Crystal record: Zn7S2Se5 (R3m)

The starting structure is that of ZnSe (F-43m), with 2/7 of the Se replaced by S in one ordered arrangement.

We optimised the atoms and lattice with plane-wave PBE in VASP, keeping the symmetry. We then ran r2SCAN (VASP) on the result. For comparison we relaxed it with the machine-learned potential SevenNet-l3i5.

Computing times, on virtual CPUs of a shared server
Method | k-points | One run
PBE (VASP) | 7×7×7 | 3.1 min on 6 CPUs
r2SCAN (VASP) | 7×7×7 | 17 min on 16 CPUs
SevenNet-l3i5 | n/a | under 1 s on 1 CPU
One run is the wall time to compute the 14-atom cell from scratch, at fixed geometry with those k-points, plus any analysis of its bands, orbitals and charges, which differs between methods.

The formation energy's elemental references include the S8 molecule.

The crystal is trigonal (R3m). Its primitive cell in POSCAR format:
Zn7S2Se5
1.0
0 -1.999 -3.4624
0 -3.998 0
-22.8582 1.999 1.1541
S Zn Se
2 7 5
Direct
0.4631 0.4631 0.3892
0.7515 0.7515 0.2545
0.0017 0.0017 0.0051
0.2863 0.2863 0.8589
0.5709 0.5709 0.7127
0.8555 0.8555 0.5665
0.14 0.14 0.4201
0.4286 0.4286 0.2857
0.7171 0.7171 0.1514
0.3225 0.3225 0.9674
0.6071 0.6071 0.8212
0.8917 0.8917 0.675
0.1763 0.1763 0.5289
0.0378 0.0378 0.1135

At 0 K, SevenNet-l3i5 finds no imaginary vibration in a supercell of 56 atoms.

Property | Method and value
Band gap (eV) | PBE gives 1.19, r2SCAN gives 1.74
Formation energy (eV/atom) | PBE gives −0.725, SevenNet-l3i5 gives −0.738
Volume per atom (Å³) | PBE gives 22.60, SevenNet-l3i5 gives 22.65
Bulk modulus (GPa) | SevenNet-l3i5 gives 62
Harmonic-mean electron mass (m_e) | PBE gives 0.111

In PBE the gap is direct; the valence edge is mainly Se p; the conduction edge is mainly Zn s and Se s. Local-orbital LDA in the program CP2K disagrees on the volume per atom, giving 20.91 Å³.